Rb2MnW3O12 (R-3m)

The starting structure is that of Rb2TiW3O12 (C2), with Ti replaced by Mn.

Method
VASP relaxed the atoms and the lattice in PBE+U, with PBE PAW potentials (O, Mn_pv, Rb_sv, W_sv), a 520 eV cutoff, Gaussian smearing of 0.05 eV, U = 3.9 eV on Mn d, U = 6.2 eV on W d and 4×4×4 k-points along the computed cell's own vectors. r2SCAN was run once at that geometry, with no U, from the same starting spins. The spins are collinear and spin–orbit coupling is left out, so no moment has an orbital part. An atom's moment is the part within a sphere round it, so the atoms' moments needn't add up to the cell's. In a test, such moments on V to Ni lay typically 0.2 to 0.4 μB from measured ordered moments.

Computing times, on virtual CPUs of a shared Intel Xeon server
Method | k-points | Work | Runs | Total CPU time
PBE+U (VASP) | 4×4×4 | 1 cell of 18 atoms, relaxed | 3 | 45 min
r2SCAN (VASP) | 4×4×4 | 1 cell of 18 atoms, fixed geometry | 1 | 42 min
A total includes any relaxation, mostly from another method's geometry, and further runs for band edges, spin states, other properties or references, whose cells and meshes can differ.

The PBE+U formation energy is against the pure elements, each relaxed by the same method but with no U on Mn or W. It includes the fitted corrections of Wang et al. (2021) that the Materials Project uses: −0.687 eV for each O, −1.668 eV for each Mn and −4.438 eV for each W. In a test on known compounds, such values lay typically 0.05 eV per atom from measured enthalpies, and over 0.18 in one case of ten. It doesn't show whether the crystal is stable against other compounds.

Structure
The crystal is trigonal (R-3m). Its 18-atom cell in fractional coordinates:
a, b, c = 7.206, 7.206, 7.206 Å; α, β, γ = 118.64°, 118.64°, 61.36°
O 0.8203 0.8118 0.0578
O 0.4447 0.4362 0.6922
O 0.812 0.4362 0.0595
O 0.4464 0.8118 0.6839
O 0.4447 0.8036 0.0595
O 0.8203 0.4379 0.6839
O 0.1882 0.1797 0.9422
O 0.5638 0.5553 0.3078
O 0.1964 0.5553 0.9405
O 0.5621 0.1797 0.3161
O 0.5638 0.188 0.9405
O 0.1882 0.5536 0.3161
Mn 0.5042 0.4958 0
Rb 0.1372 0.1288 0.367
Rb 0.8712 0.8628 0.633
W 0.0042 0.4958 0
W 0.5042 0.9958 0
W 0.5042 0.4958 0.5

Spin moments in μB, in the same order of atoms:
PBE+U: 0.00 −0.02 −0.02 0.00 −0.02 0.00 0.00 −0.02 −0.02 0.00 −0.02 0.00 3.00 0.00 0.00 0.01 0.01 0.01
r2SCAN: 0.01 0.01 0.01 0.01 0.01 0.01 0.01 0.01 0.01 0.01 0.01 0.01 2.78 0.00 0.00 0.01 0.01 0.01

Results
Net spin moment of the 18-atom cell: PBE+U gives 3.00 μB, r2SCAN gives 2.99 μB
Formation energy: PBE+U gives −2.219 eV/atom
Volume: PBE+U gives 15.15 Å³ per atom

In PBE+U the state given has parallel spins, and a gap at the computed k-points. Its spins started with sizes of 5 μB on Mn and 0.6 μB on W. The crystal was relaxed from a start with parallel spins. No other order was tried, so the true one is left open. The relaxation kept the symmetry of the atoms and their starting spins. Any distortions of under 0.02 Å were then averaged out. The crystal started in the space group C2 and ended in R-3m.